Relaxed structures: In3Al2P5

Films of In3Al2P5 with (11-20) faces were cut to different thicknesses. Each has the bulk's composition, and bare surfaces. Indices refer to the conventional cell of the ordered crystal (R3m). On the cubic axes of the simpler crystal in which Al and In aren't told apart, (11-20) is of the type {110}. The in-plane lattice was held at the bulk's, and all atoms relaxed.

In3Al2P5 (R3m), relaxed in PBEsol (VASP):
{"group": "R3m", "cell": {"a": 4.039, "c": 49.558}, "sites": [["Al", "3a", 0, 0, 0.0022], ["Al", "3a", 0, 0, 0.3977], ["In", "3a", 0, 0, 0.2001], ["In", "3a", 0, 0, 0.6032], ["In", "3a", 0, 0, 0.7972], ["P", "3a", 0, 0, 0.0501], ["P", "3a", 0, 0, 0.2512], ["P", "3a", 0, 0, 0.4453], ["P", "3a", 0, 0, 0.6547], ["P", "3a", 0, 0, 0.8482]]}

The (11-20) surface of In3Al2P5 (R3m), 4.0 Å film, relaxed in PBEsol (VASP):
20
Lattice="16.683 0 0 -0.9781 6.9278 0 0 0 15.0198" pbc="T T F"
P 11.093 0.317 6.204
P 4.075 1.501 6.173
P 7.082 4.371 6.171
P -0.004 5.618 6.429
P 13.849 2.983 6.452
Al 13.108 0.903 7.215
In 6.277 2.209 7.173
In 9.291 5.074 7.155
Al 15.921 3.592 7.308
In 2.248 6.339 7.271
Al 16.41 0.128 7.712
In 2.737 2.875 7.748
Al 12.619 4.367 7.805
In 5.788 5.673 7.846
In 9.78 1.61 7.865
P 0.485 2.154 8.59
P 13.36 6.447 8.568
P 7.571 0.907 8.848
P 10.604 3.781 8.816
P 3.586 4.965 8.846

The (11-20) surface of In3Al2P5 (R3m), 6.1 Å film, relaxed in PBEsol (VASP):
30
Lattice="16.683 0 0 -0.9781 6.9278 0 0 0 17.0395" pbc="T T F"
P 11.004 0.462 6.205
P 3.853 1.731 6.193
P 6.923 4.557 6.18
P 13.74 3.1 6.436
P -0.226 5.794 6.424
In 6.259 2.209 6.765
In 9.322 5.048 6.754
In 2.199 6.331 6.814
Al 13.16 0.892 6.956
Al 15.933 3.593 7.004
P 7.581 0.917 8.52
In 10.133 1.262 8.52
P 0.453 2.201 8.52
In 3.019 2.539 8.52
P 10.61 3.757 8.52
Al 12.975 4.02 8.52
P 3.566 5.026 8.52
In 6.123 5.338 8.52
P 13.333 6.44 8.52
Al 15.719 6.718 8.52
Al 15.933 3.593 10.036
Al 13.16 0.892 10.083
In 2.199 6.331 10.225
In 6.259 2.209 10.275
In 9.322 5.048 10.286
P 13.74 3.1 10.603
P -0.226 5.794 10.616
P 11.004 0.462 10.834
P 3.853 1.731 10.846
P 6.923 4.557 10.859

The (11-20) surface of In3Al2P5 (R3m), 8.1 Å film, relaxed in PBEsol (VASP):
40
Lattice="16.683 0 0 -0.9781 6.9278 0 0 0 19.0593" pbc="T T F"
P 3.833 1.723 6.126
P 6.935 4.555 6.113
P 11.044 0.451 6.158
P 13.738 3.103 6.494
P -0.227 5.789 6.467
In 6.193 2.265 6.837
In 9.287 5.097 6.846
In 2.166 6.385 6.946
Al 13.127 0.922 7.09
Al 15.887 3.634 7.176
In 10.028 1.346 8.319
In 2.945 2.614 8.349
In 6.044 5.426 8.34
P 7.517 0.975 8.537
Al 12.897 4.089 8.465
Al 15.682 6.78 8.466
P 0.417 2.237 8.61
P 10.55 3.804 8.582
P 3.525 5.066 8.578
P 13.313 6.48 8.604
P -0.072 5.701 10.449
P 11.039 0.34 10.477
P 4.014 1.602 10.481
P 13.802 3.016 10.455
P 7.027 4.439 10.522
Al 13.386 0.625 10.595
Al 16.171 3.317 10.593
In 6.533 1.962 10.72
In 9.539 4.81 10.74
In 2.456 6.078 10.71
Al 16.376 0.17 11.883
Al 12.638 4.386 11.969
In 2.655 2.921 12.113
In 9.776 1.633 12.213
In 5.704 5.729 12.223
P 0.262 2.325 12.592
P 13.249 6.567 12.565
P 7.424 1.092 12.946
P 10.555 3.915 12.902
P 3.344 5.187 12.933
